Relaxed structures: Hf2TiVO8

A uniaxial stress strained Hf2TiVO8 along [010]. Positive strain is tensile. Indices refer to the conventional cell of the ordered crystal (Pmm2). The atoms and the rest of the lattice relaxed, so that the only stress is the imposed one.

Hf2TiVO8 (Pmm2), spin-polarized, unstable to distortion according to a learned potential, relaxed in r2SCAN (VASP):
{"group": "Pmm2", "cell": {"a": 3.832, "b": 3.904, "c": 10.019}, "sites": [["Hf", "1c", 0.5, 0, 0.2417], ["Hf", "1d", 0.5, 0.5, 0.5098], ["O", "1a", 0, 0, 0.1853], ["O", "1a", 0, 0, 0.7924], ["O", "1b", 0, 0.5, 0.5653], ["O", "1b", 0, 0.5, 0.9513], ["O", "1c", 0.5, 0, 0.0259], ["O", "1c", 0.5, 0, 0.4546], ["O", "1d", 0.5, 0.5, 0.2971], ["O", "1d", 0.5, 0.5, 0.7285], ["Ti", "1a", 0, 0, 0.9848], ["V", "1b", 0, 0.5, 0.7633]]}

Hf2TiVO8 (Pmm2), spin-polarized, unstable to distortion according to a learned potential, relaxed in PBEsol (VASP):
{"group": "Pmm2", "cell": {"a": 3.843, "b": 3.879, "c": 9.943}, "sites": [["Hf", "1c", 0.5, 0, 0.2402], ["Hf", "1d", 0.5, 0.5, 0.5122], ["O", "1a", 0, 0, 0.1844], ["O", "1a", 0, 0, 0.7886], ["O", "1b", 0, 0.5, 0.567], ["O", "1b", 0, 0.5, 0.9527], ["O", "1c", 0.5, 0, 0.0243], ["O", "1c", 0.5, 0, 0.4553], ["O", "1d", 0.5, 0.5, 0.2974], ["O", "1d", 0.5, 0.5, 0.7302], ["Ti", "1a", 0, 0, 0.9843], ["V", "1b", 0, 0.5, 0.7633]]}

Hf2TiVO8 (Pmm2), -1.6% uniaxial strain along [010], spin-polarized, relaxed in r2SCAN (VASP):
{"group": "Pmm2", "cell": {"a": 3.838, "b": 3.842, "c": 10.106}, "sites": [["Hf", "1c", 0.5, 0, 0.2402], ["Hf", "1d", 0.5, 0.5, 0.5116], ["O", "1a", 0, 0, 0.1841], ["O", "1a", 0, 0, 0.7933], ["O", "1b", 0, 0.5, 0.5665], ["O", "1b", 0, 0.5, 0.95], ["O", "1c", 0.5, 0, 0.0269], ["O", "1c", 0.5, 0, 0.4531], ["O", "1d", 0.5, 0.5, 0.2984], ["O", "1d", 0.5, 0.5, 0.7274], ["Ti", "1a", 0, 0, 0.9862], ["V", "1b", 0, 0.5, 0.7623]]}

Hf2TiVO8 (Pmm2), -1.6% uniaxial strain along [010], spin-polarized, relaxed in PBEsol (VASP):
{"group": "Pmm2", "cell": {"a": 3.816, "b": 3.854, "c": 10.03}, "sites": [["Hf", "1b", 0, 0.5, 0.7613], ["Hf", "1d", 0.5, 0.5, 0.4857], ["O", "1a", 0, 0, 0.2109], ["O", "1a", 0, 0, 0.8165], ["O", "1b", 0, 0.5, 0.5461], ["O", "1b", 0, 0.5, 0.9744], ["O", "1c", 0.5, 0, 0.0487], ["O", "1c", 0.5, 0, 0.4321], ["O", "1d", 0.5, 0.5, 0.271], ["O", "1d", 0.5, 0.5, 0.701], ["Ti", "1a", 0, 0, 0.0138], ["V", "1c", 0.5, 0, 0.2385]]}

Hf2TiVO8 (Pmm2), -0.8% uniaxial strain along [010], spin-polarized, relaxed in r2SCAN (VASP):
{"group": "Pmm2", "cell": {"a": 3.835, "b": 3.873, "c": 10.062}, "sites": [["Hf", "1c", 0.5, 0, 0.241], ["Hf", "1d", 0.5, 0.5, 0.5107], ["O", "1a", 0, 0, 0.1846], ["O", "1a", 0, 0, 0.7928], ["O", "1b", 0, 0.5, 0.5659], ["O", "1b", 0, 0.5, 0.9507], ["O", "1c", 0.5, 0, 0.0264], ["O", "1c", 0.5, 0, 0.4539], ["O", "1d", 0.5, 0.5, 0.2977], ["O", "1d", 0.5, 0.5, 0.728], ["Ti", "1a", 0, 0, 0.9855], ["V", "1b", 0, 0.5, 0.7628]]}

Hf2TiVO8 (Pmm2), -0.8% uniaxial strain along [010], spin-polarized, relaxed in PBEsol (VASP):
{"group": "Pmm2", "cell": {"a": 3.847, "b": 3.848, "c": 9.985}, "sites": [["Hf", "1b", 0, 0.5, 0.7606], ["Hf", "1d", 0.5, 0.5, 0.4867], ["O", "1a", 0, 0, 0.2112], ["O", "1a", 0, 0, 0.8161], ["O", "1b", 0, 0.5, 0.5454], ["O", "1b", 0, 0.5, 0.9751], ["O", "1c", 0.5, 0, 0.0479], ["O", "1c", 0.5, 0, 0.4325], ["O", "1d", 0.5, 0.5, 0.2703], ["O", "1d", 0.5, 0.5, 0.7018], ["Ti", "1a", 0, 0, 0.0148], ["V", "1c", 0.5, 0, 0.2376]]}

Hf2TiVO8 (Pmm2), +0.8% uniaxial strain along [010], spin-polarized, relaxed in r2SCAN (VASP):
{"group": "Pmm2", "cell": {"a": 3.828, "b": 3.936, "c": 9.983}, "sites": [["Hf", "1c", 0.5, 0, 0.2425], ["Hf", "1d", 0.5, 0.5, 0.5089], ["O", "1a", 0, 0, 0.1858], ["O", "1a", 0, 0, 0.7922], ["O", "1b", 0, 0.5, 0.5648], ["O", "1b", 0, 0.5, 0.9517], ["O", "1c", 0.5, 0, 0.0256], ["O", "1c", 0.5, 0, 0.4553], ["O", "1d", 0.5, 0.5, 0.2964], ["O", "1d", 0.5, 0.5, 0.7289], ["Ti", "1a", 0, 0, 0.9842], ["V", "1b", 0, 0.5, 0.7638]]}

Hf2TiVO8 (Pmm2), +0.8% uniaxial strain along [010], spin-polarized, relaxed in PBEsol (VASP):
{"group": "Pmm2", "cell": {"a": 3.838, "b": 3.91, "c": 9.904}, "sites": [["Hf", "1c", 0.5, 0, 0.241], ["Hf", "1d", 0.5, 0.5, 0.5113], ["O", "1a", 0, 0, 0.1849], ["O", "1a", 0, 0, 0.7884], ["O", "1b", 0, 0.5, 0.5666], ["O", "1b", 0, 0.5, 0.9532], ["O", "1c", 0.5, 0, 0.0238], ["O", "1c", 0.5, 0, 0.456], ["O", "1d", 0.5, 0.5, 0.2967], ["O", "1d", 0.5, 0.5, 0.7308], ["Ti", "1a", 0, 0, 0.9833], ["V", "1b", 0, 0.5, 0.764]]}

Hf2TiVO8 (Pmm2), +1.6% uniaxial strain along [010], spin-polarized, relaxed in r2SCAN (VASP):
{"group": "Pmm2", "cell": {"a": 3.825, "b": 3.967, "c": 9.948}, "sites": [["Hf", "1c", 0.5, 0, 0.2432], ["Hf", "1d", 0.5, 0.5, 0.508], ["O", "1a", 0, 0, 0.1864], ["O", "1a", 0, 0, 0.7919], ["O", "1b", 0, 0.5, 0.5642], ["O", "1b", 0, 0.5, 0.9522], ["O", "1c", 0.5, 0, 0.0252], ["O", "1c", 0.5, 0, 0.4559], ["O", "1d", 0.5, 0.5, 0.2958], ["O", "1d", 0.5, 0.5, 0.7293], ["Ti", "1a", 0, 0, 0.9836], ["V", "1b", 0, 0.5, 0.7642]]}

Hf2TiVO8 (Pmm2), +1.6% uniaxial strain along [010], spin-polarized, relaxed in PBEsol (VASP):
{"group": "Pmm2", "cell": {"a": 3.832, "b": 3.941, "c": 9.868}, "sites": [["Hf", "1c", 0.5, 0, 0.2418], ["Hf", "1d", 0.5, 0.5, 0.5103], ["O", "1a", 0, 0, 0.1854], ["O", "1a", 0, 0, 0.7884], ["O", "1b", 0, 0.5, 0.5662], ["O", "1b", 0, 0.5, 0.9536], ["O", "1c", 0.5, 0, 0.0233], ["O", "1c", 0.5, 0, 0.4567], ["O", "1d", 0.5, 0.5, 0.296], ["O", "1d", 0.5, 0.5, 0.7312], ["Ti", "1a", 0, 0, 0.9825], ["V", "1b", 0, 0.5, 0.7648]]}

Hf2TiVO8 (Pmm2), +1.6% uniaxial strain along [010], other dimensions held, spin-polarized, relaxed in r2SCAN (VASP):
{"group": "Pmm2", "cell": {"a": 3.832, "b": 3.967, "c": 10.02}, "sites": [["Hf", "1c", 0.5, 0, 0.2432], ["Hf", "1d", 0.5, 0.5, 0.5079], ["O", "1a", 0, 0, 0.1861], ["O", "1a", 0, 0, 0.7934], ["O", "1b", 0, 0.5, 0.5644], ["O", "1b", 0, 0.5, 0.9509], ["O", "1c", 0.5, 0, 0.0262], ["O", "1c", 0.5, 0, 0.4551], ["O", "1d", 0.5, 0.5, 0.2965], ["O", "1d", 0.5, 0.5, 0.7283], ["Ti", "1a", 0, 0, 0.984], ["V", "1b", 0, 0.5, 0.764]]}

Hf2TiVO8 (Pmm2), +1.6% uniaxial strain along [010], other dimensions held, spin-polarized, relaxed in PBEsol (VASP):
{"group": "Pmm2", "cell": {"a": 3.843, "b": 3.941, "c": 9.943}, "sites": [["Hf", "1c", 0.5, 0, 0.2418], ["Hf", "1d", 0.5, 0.5, 0.5103], ["O", "1a", 0, 0, 0.1852], ["O", "1a", 0, 0, 0.7901], ["O", "1b", 0, 0.5, 0.5664], ["O", "1b", 0, 0.5, 0.9522], ["O", "1c", 0.5, 0, 0.0246], ["O", "1c", 0.5, 0, 0.4559], ["O", "1d", 0.5, 0.5, 0.2967], ["O", "1d", 0.5, 0.5, 0.7297], ["Ti", "1a", 0, 0, 0.9832], ["V", "1b", 0, 0.5, 0.7642]]}
